Relaxed structures: SrRu2Ge2

In SrRu2Ge2, a fraction x of the Ge atoms was replaced by Si. Every composition used one cell of 10 atoms with 4 of these sites, and the atoms and the lattice relaxed.

SrRu2Ge2 (I4/mmm), relaxed in vdW-DF2 (VASP):
{"group": "I4/mmm", "cell": {"a": 4.474, "c": 10.653}, "sites": [["Ge", "4e", 0, 0, 0.356], ["Ru", "4d", 0, 0.5, 0.25], ["Sr", "2a", 0, 0, 0]]}

SrRu2Ge2 (I4/mmm), relaxed in AM05 (VASP):
{"group": "I4/mmm", "cell": {"a": 4.289, "c": 10.231}, "sites": [["Ge", "4e", 0, 0, 0.3605], ["Ru", "4d", 0, 0.5, 0.25], ["Sr", "2a", 0, 0, 0]]}

SrRu2Ge2 (I4/mmm), relaxed in r2SCAN+D3(BJ) (our DFT code):
{"group": "I4/mmm", "cell": {"a": 4.302, "c": 10.2}, "sites": [["Ge", "4e", 0, 0, 0.3598], ["Ru", "4d", 0, 0.5, 0.25], ["Sr", "2a", 0, 0, 0]]}

SrRu2Ge2 (started in I4/mmm), relaxed in HISS (our DFT code):
{"group": "Fmmm", "cell": {"a": 6.151, "b": 6.152, "c": 10.06}, "sites": [["Ge", "8i", 0, 0, 0.3506], ["Ru", "8f", 0.25, 0.25, 0.25], ["Sr", "4a", 0, 0, 0]]}

Sr2Ru4SiGe3 (Amm2), relaxed in PBEsol (our DFT code) (doubtful: it relaxed to a cell whose proportions differ from the given one's by over 8%):
{"group": "Amm2", "cell": {"a": 6.036, "b": 6.031, "c": 10.158}, "sites": [["Ge", "2a", 0, 0, 0.3644], ["Ge", "2a", 0, 0, 0.641], ["Ge", "2b", 0.5, 0, 0.1342], ["Ru", "8f", 0.2534, 0.2497, 0.7521], ["Si", "2b", 0.5, 0, 0.8513], ["Sr", "2a", 0, 0, 0.0001], ["Sr", "2b", 0.5, 0, 0.5005]]}

Sr2Ru4SiGe3 (Amm2), relaxed in vdW-DF2 (VASP):
{"group": "Amm2", "cell": {"a": 6.287, "b": 6.283, "c": 10.641}, "sites": [["Ge", "2a", 0, 0, 0.3603], ["Ge", "2a", 0, 0, 0.6461], ["Ge", "2b", 0.5, 0, 0.1407], ["Ru", "8f", 0.2535, 0.2489, 0.7529], ["Si", "2b", 0.5, 0, 0.8423], ["Sr", "2a", 0, 0, 0.9993], ["Sr", "2b", 0.5, 0, 0.4997]]}

Sr2Ru4SiGe3 (Amm2), relaxed in HISS (our DFT code):
{"group": "Amm2", "cell": {"a": 6.114, "b": 6.114, "c": 10.083}, "sites": [["Ge", "2a", 0, 0, 0.3556], ["Ge", "2a", 0, 0, 0.6497], ["Ge", "2b", 0.5, 0, 0.1488], ["Ru", "8f", 0.2524, 0.2487, 0.7524], ["Si", "2b", 0.5, 0, 0.8373], ["Sr", "2a", 0, 0, 0.9996], ["Sr", "2b", 0.5, 0, 0.4993]]}

SrRu2SiGe (I4mm), relaxed in r2SCAN (our DFT code):
{"group": "I4mm", "cell": {"a": 4.276, "c": 10.263}, "sites": [["Ge", "2a", 0, 0, 0.6406], ["Ru", "4b", 0, 0.5, 0.2542], ["Si", "2a", 0, 0, 0.3507], ["Sr", "2a", 0, 0, 0.0003]]}

SrRu2SiGe (I4mm), relaxed in PBEsol (our DFT code) (doubtful: it relaxed to a cell whose proportions differ from the given one's by over 8%):
{"group": "I4mm", "cell": {"a": 4.246, "c": 10.099}, "sites": [["Ge", "2a", 0, 0, 0.3638], ["Ru", "4b", 0, 0.5, 0.2459], ["Si", "2a", 0, 0, 0.645], ["Sr", "2a", 0, 0, 0.9994]]}

SrRu2SiGe (started in I4mm), relaxed in vdW-DF2 (VASP):
{"group": "Fmm2", "cell": {"a": 6.238, "b": 6.24, "c": 10.602}, "sites": [["Ge", "4a", 0, 0, 0.642], ["Ru", "8b", 0.25, 0.25, 0.2554], ["Si", "4a", 0, 0, 0.3478], ["Sr", "4a", 0, 0, 0.9994]]}

SrRu2SiGe (I4mm), relaxed in AM05 (VASP):
{"group": "I4mm", "cell": {"a": 4.246, "c": 10.114}, "sites": [["Ge", "2a", 0, 0, 0.6366], ["Ru", "4b", 0, 0.5, 0.2542], ["Si", "2a", 0, 0, 0.3547], ["Sr", "2a", 0, 0, 0.0004]]}

SrRu2SiGe (I4mm), relaxed in r2SCAN+D3(BJ) (our DFT code):
{"group": "I4mm", "cell": {"a": 4.259, "c": 10.108}, "sites": [["Ge", "2a", 0, 0, 0.6378], ["Ru", "4b", 0, 0.5, 0.2541], ["Si", "2a", 0, 0, 0.3533], ["Sr", "2a", 0, 0, 0.0006]]}

SrRu2SiGe (I4mm), relaxed in HISS (our DFT code):
{"group": "I4mm", "cell": {"a": 4.296, "c": 10.056}, "sites": [["Ge", "2a", 0, 0, 0.3521], ["Ru", "4b", 0, 0.5, 0.2455], ["Si", "2a", 0, 0, 0.6563], ["Sr", "2a", 0, 0, 0.0005]]}

SrRu2SiGe (I4mm), relaxed in HSE06 (our DFT code):
{"group": "I4mm", "cell": {"a": 4.296, "c": 10.13}, "sites": [["Ge", "2a", 0, 0, 0.6453], ["Ru", "4b", 0, 0.5, 0.2544], ["Si", "2a", 0, 0, 0.3461], ["Sr", "2a", 0, 0, 0.9997]]}

Sr2Ru4Si3Ge (Amm2), relaxed in vdW-DF2 (VASP):
{"group": "Amm2", "cell": {"a": 6.209, "b": 6.207, "c": 10.576}, "sites": [["Ge", "2a", 0, 0, 0.6378], ["Ru", "8f", 0.2524, 0.249, 0.2525], ["Si", "2a", 0, 0, 0.3461], ["Si", "2b", 0.5, 0, 0.157], ["Si", "2b", 0.5, 0, 0.8493], ["Sr", "2a", 0, 0, 0.9998], ["Sr", "2b", 0.5, 0, 0.4999]]}

Sr2Ru4Si3Ge (Amm2), relaxed in HISS (our DFT code):
{"group": "Amm2", "cell": {"a": 6.045, "b": 6.046, "c": 10.072}, "sites": [["Ge", "2a", 0, 0, 0.6426], ["Ru", "8f", 0.2516, 0.2489, 0.2521], ["Si", "2a", 0, 0, 0.3441], ["Si", "2b", 0.5, 0, 0.1622], ["Si", "2b", 0.5, 0, 0.843], ["Sr", "2a", 0, 0, 0.9997], ["Sr", "2b", 0.5, 0, 0.5002]]}

SrRu2Si2 (started in I4/mmm), relaxed in vdW-DF2 (VASP):
{"group": "Fmmm", "cell": {"a": 6.172, "b": 6.173, "c": 10.513}, "sites": [["Ru", "8f", 0.25, 0.25, 0.25], ["Si", "8i", 0, 0, 0.349], ["Sr", "4a", 0, 0, 0]]}

SrRu2Si2 (I4/mmm), relaxed in AM05 (VASP):
{"group": "I4/mmm", "cell": {"a": 4.216, "c": 9.964}, "sites": [["Ru", "4d", 0, 0.5, 0.25], ["Si", "4e", 0, 0, 0.3571], ["Sr", "2a", 0, 0, 0]]}

SrRu2Si2 (I4/mmm), relaxed in r2SCAN+D3(BJ) (our DFT code):
{"group": "I4/mmm", "cell": {"a": 4.229, "c": 9.988}, "sites": [["Ru", "4d", 0, 0.5, 0.25], ["Si", "4e", 0, 0, 0.3549], ["Sr", "2a", 0, 0, 0]]}

SrRu2Si2 (I4/mmm), relaxed in HISS (our DFT code):
{"group": "I4/mmm", "cell": {"a": 4.253, "c": 10.032}, "sites": [["Ru", "4d", 0, 0.5, 0.25], ["Si", "4e", 0, 0, 0.3447], ["Sr", "2a", 0, 0, 0]]}
